Computed properties of KZnInH6 (P-6m2)

KZnInH6 was derived from KMgLuH6 (P3m1; itself made from Ba2MgH6 by substitution) by replacing Mg by Zn, then replacing Lu by In.

We optimised the atoms and lattice with plane-wave PBEsol, keeping the symmetry. For comparison we relaxed it with the machine-learned potential MACE-MPA-0 and r2SCAN.

Computing times, on virtual CPUs of a shared Intel Xeon (Granite Rapids) server
Method | k-points | One run
PBEsol | 6×6×6 | 27 s on 1 CPU
r2SCAN | 6×6×6 | 33 s on 1 CPU
MACE-MPA-0 | n/a | under 1 s on 1 CPU
One run is the wall time to compute the 9-atom cell from scratch, at fixed geometry with those k-points, plus any analysis of its bands, orbitals and charges, which differs between methods.

An atom moved by 1.9 Å as the cell relaxed, so its bonds may not be those that it was built with. A machine-learned potential finds that this structure, once disturbed, distorts and gains at least 168 meV per atom. In PBEsol, the conduction edge lies off the points of symmetry and was only roughly located, which at times puts the electron mass 10% or more off.

Hexagonal, P-6m2 (No. 187), with a = 5.867 Å, c = 4.491 Å
H 3k (0.3181, 0.1590, 1/2), 3j (0.1632, 0.3264, 0)
Zn 1b (0, 0, 1/2)
K 1e (2/3, 1/3, 0)
In 1c (1/3, 2/3, 0)

Zn has 3 H at 1.62 Å.

Band gap (eV): PBEsol gives 1.16, r2SCAN gives 1.88
Formation energy (eV/atom): PBEsol gives 0.196, MACE-MPA-0 gives 0.093, r2SCAN gives 0.157
Volume per atom (Å³): PBEsol gives 14.88, MACE-MPA-0 gives 15.94, r2SCAN gives 15.90
Harmonic-mean electron mass (m_e): PBEsol gives 0.464
Harmonic-mean hole mass (m_e): PBEsol gives 0.99
Highest TO phonon at Γ (cm⁻¹): PBEsol gives 1742, MACE-MPA-0 gives 1805

In PBEsol the gap is indirect; the conduction edge is mainly In p and In s.

At 0 K, PBEsol finds it unstable, with imaginary vibration at the zone centre (down to 256i cm⁻¹). In PBEsol it is unstable against its elements.